Relaxed structures: Hf2Zr2TiN5

One point defect at a time was put into Hf2Zr2TiN5: Hf-on-Ti antisite; H interstitial. The perfect cell has 40 atoms. Its lattice was held, and the atoms relaxed.

Hf2Zr2TiN5 (R3m), relaxed in r2SCAN:
{"group": "R3m", "cell": {"a": 3.183, "c": 38.957}, "sites": [["Hf", "3a", 0, 0, 0.6006], ["Hf", "3a", 0, 0, 0.7974], ["N", "3a", 0, 0, 0.0982], ["N", "3a", 0, 0, 0.3004], ["N", "3a", 0, 0, 0.4965], ["N", "3a", 0, 0, 0.7036], ["N", "3a", 0, 0, 0.9017], ["Ti", "3a", 0, 0, 0.3993], ["Zr", "3a", 0, 0, 0.0031], ["Zr", "3a", 0, 0, 0.1992]]}

Hf2Zr2TiN5 (R3m), relaxed in PBEsol:
{"group": "R3m", "cell": {"a": 3.162, "c": 38.671}, "sites": [["Hf", "3a", 0, 0, 0.2026], ["Hf", "3a", 0, 0, 0.3994], ["N", "3a", 0, 0, 0.0987], ["N", "3a", 0, 0, 0.2963], ["N", "3a", 0, 0, 0.5031], ["N", "3a", 0, 0, 0.6993], ["N", "3a", 0, 0, 0.9022], ["Ti", "3a", 0, 0, 0.6004], ["Zr", "3a", 0, 0, 0.8008], ["Zr", "3a", 0, 0, 0.997]]}

A neutral Hf-on-Ti antisite in Hf2Zr2TiN5 (R3m), 40-atom cell, relaxed in r2SCAN:
{"group": "R3m", "cell": {"a": 6.365, "c": 38.957}, "sites": [["Hf", "3a", 0, 0, 0.2025], ["Hf", "3a", 0, 0, 0.3996], ["Hf", "3a", 0, 0, 0.6001], ["Hf", "9b", 0.0001, 0.5, 0.3996], ["Hf", "9b", 0.1681, 0.3362, 0.5349], ["N", "3a", 0, 0, 0.0984], ["N", "3a", 0, 0, 0.2964], ["N", "3a", 0, 0, 0.5032], ["N", "3a", 0, 0, 0.6999], ["N", "3a", 0, 0, 0.9016], ["N", "9b", 0.0007, 0.5003, 0.7001], ["N", "9b", 0.0022, 0.5011, 0.9012], ["N", "9b", 0.1667, 0.3334, 0.4317], ["N", "9b", 0.1671, 0.3342, 0.8363], ["N", "9b", 0.1681, 0.3363, 0.6305], ["Ti", "9b", 0.167, 0.334, 0.9341], ["Zr", "3a", 0, 0, 0.8006], ["Zr", "3a", 0, 0, 0.9972], ["Zr", "9b", 0.0038, 0.5019, 0.9978], ["Zr", "9b", 0.1669, 0.3338, 0.134]]}

A neutral Hf-on-Ti antisite in Hf2Zr2TiN5 (R3m), 40-atom cell, relaxed in PBEsol:
{"group": "R3m", "cell": {"a": 6.324, "c": 38.671}, "sites": [["Hf", "3a", 0, 0, 0.4], ["Hf", "3a", 0, 0, 0.6005], ["Hf", "3a", 0, 0, 0.7977], ["Hf", "9b", 0.0026, 0.5013, 0.7983], ["Hf", "9b", 0.1667, 0.3334, 0.9338], ["N", "3a", 0, 0, 0.098], ["N", "3a", 0, 0, 0.3004], ["N", "3a", 0, 0, 0.4973], ["N", "3a", 0, 0, 0.7035], ["N", "3a", 0, 0, 0.9012], ["N", "9b", 0.0003, 0.5001, 0.4974], ["N", "9b", 0.0047, 0.5023, 0.7029], ["N", "9b", 0.1667, 0.3333, 0.2345], ["N", "9b", 0.1668, 0.3335, 0.6335], ["N", "9b", 0.1686, 0.3371, 0.4318], ["Ti", "9b", 0.0003, 0.5001, 0.3995], ["Zr", "3a", 0, 0, 0.0025], ["Zr", "3a", 0, 0, 0.1994], ["Zr", "9b", 0.0001, 0.5001, 0.1993], ["Zr", "9b", 0.1681, 0.3363, 0.3355]]}

A neutral H interstitial in Hf2Zr2TiN5 (R3m), 40-atom cell, relaxed in r2SCAN:
{"group": "R3m", "cell": {"a": 6.365, "c": 38.957}, "sites": [["H", "3a", 0, 0, 0.1499], ["Hf", "3a", 0, 0, 0.202], ["Hf", "3a", 0, 0, 0.3994], ["Hf", "9b", 0.0011, 0.5006, 0.399], ["Hf", "9b", 0.167, 0.334, 0.5368], ["N", "3a", 0, 0, 0.095], ["N", "3a", 0, 0, 0.2968], ["N", "3a", 0, 0, 0.5033], ["N", "3a", 0, 0, 0.6993], ["N", "3a", 0, 0, 0.9024], ["N", "9b", 0.0018, 0.5009, 0.0985], ["N", "9b", 0.0024, 0.5012, 0.902], ["N", "9b", 0.0167, 0.5083, 0.5051], ["N", "9b", 0.1669, 0.3337, 0.0325], ["N", "9b", 0.1672, 0.3343, 0.6297], ["Ti", "3a", 0, 0, 0.6011], ["Ti", "9b", 0.1683, 0.3367, 0.9342], ["Zr", "3a", 0, 0, 0.8007], ["Zr", "3a", 0, 0, 0.9967], ["Zr", "9b", 0.0051, 0.5026, 0.8007], ["Zr", "9b", 0.167, 0.3339, 0.33]]}

A neutral H interstitial in Hf2Zr2TiN5 (R3m), 40-atom cell, relaxed in PBEsol:
{"group": "R3m", "cell": {"a": 6.324, "c": 38.671}, "sites": [["H", "3a", 0, 0, 0.8495], ["Hf", "3a", 0, 0, 0.6007], ["Hf", "3a", 0, 0, 0.7978], ["Hf", "9b", 0.0004, 0.5002, 0.7966], ["Hf", "9b", 0.1672, 0.3343, 0.9344], ["N", "3a", 0, 0, 0.0973], ["N", "3a", 0, 0, 0.301], ["N", "3a", 0, 0, 0.497], ["N", "3a", 0, 0, 0.7033], ["N", "3a", 0, 0, 0.9041], ["N", "9b", 0.0003, 0.5002, 0.3011], ["N", "9b", 0.0007, 0.5004, 0.7036], ["N", "9b", 0.1672, 0.3344, 0.2345], ["N", "9b", 0.1678, 0.3355, 0.4309], ["N", "9b", 0.1748, 0.3496, 0.8289], ["Ti", "3a", 0, 0, 0.3992], ["Ti", "9b", 0.0025, 0.5013, 0.3994], ["Zr", "3a", 0, 0, 0.0032], ["Zr", "3a", 0, 0, 0.1992], ["Zr", "9b", 0.0005, 0.5003, 0.0031], ["Zr", "9b", 0.1684, 0.3368, 0.5326]]}
